Relaxed structures: MnFeCo6

In MnFeCo6, every Mn atom was replaced by Ni, Pd or Pt. Each began in the structure of MnFeCo6, and the atoms and the lattice relaxed within its symmetry.

NiFeCo6 (Cmmm), spin-polarized, relaxed in r2SCAN (our DFT code):
{"group": "Cmmm", "cell": {"a": 4.995, "b": 14.074, "c": 2.483}, "sites": [["Co", "4i", 0, 0.2486, 0], ["Co", "8q", 0.2447, 0.373, 0.5], ["Fe", "2a", 0, 0, 0], ["Ni", "2b", 0, 0.5, 0]]}

PdFeCo6 (Cmmm), spin-polarized, relaxed in r2SCAN (our DFT code):
{"group": "Cmmm", "cell": {"a": 5.112, "b": 14.162, "c": 2.556}, "sites": [["Co", "4i", 0, 0.2501, 0], ["Co", "8q", 0.2484, 0.1322, 0.5], ["Fe", "2a", 0, 0, 0], ["Pd", "2b", 0, 0.5, 0]]}

PdFeCo6 (Cmmm), spin-polarized, relaxed in HSE03 (our DFT code):
{"group": "Cmmm", "cell": {"a": 5.15, "b": 14.447, "c": 2.695}, "sites": [["Co", "4i", 0, 0.2518, 0], ["Co", "8q", 0.2405, 0.1282, 0.5], ["Fe", "2a", 0, 0, 0], ["Pd", "2b", 0, 0.5, 0]]}

PtFeCo6 (Cmmm), spin-polarized, relaxed in optPBE-vdW (VASP):
{"group": "Cmmm", "cell": {"a": 5.158, "b": 14.092, "c": 2.595}, "sites": [["Co", "4i", 0, 0.2515, 0], ["Co", "8q", 0.2405, 0.1318, 0.5], ["Fe", "2a", 0, 0, 0], ["Pt", "2b", 0, 0.5, 0]]}

PtFeCo6 (Cmmm), spin-polarized, relaxed in r2SCAN (our DFT code):
{"group": "Cmmm", "cell": {"a": 5.127, "b": 14.047, "c": 2.592}, "sites": [["Co", "4i", 0, 0.2498, 0], ["Co", "8q", 0.2482, 0.1323, 0.5], ["Fe", "2a", 0, 0, 0], ["Pt", "2b", 0, 0.5, 0]]}

PtFeCo6 (Cmmm), spin-polarized, relaxed in HSE06 (our DFT code) (doubtful):
{"group": "Cmmm", "cell": {"a": 5.162, "b": 14.407, "c": 2.717}, "sites": [["Co", "4i", 0, 0.2516, 0], ["Co", "8q", 0.2403, 0.1283, 0.5], ["Fe", "2a", 0, 0, 0], ["Pt", "2b", 0, 0.5, 0]]}

PtFeCo6 (Cmmm), spin-polarized, relaxed in HSE03 (our DFT code):
{"group": "Cmmm", "cell": {"a": 5.162, "b": 14.399, "c": 2.716}, "sites": [["Co", "4i", 0, 0.2515, 0], ["Co", "8q", 0.2406, 0.1284, 0.5], ["Fe", "2a", 0, 0, 0], ["Pt", "2b", 0, 0.5, 0]]}
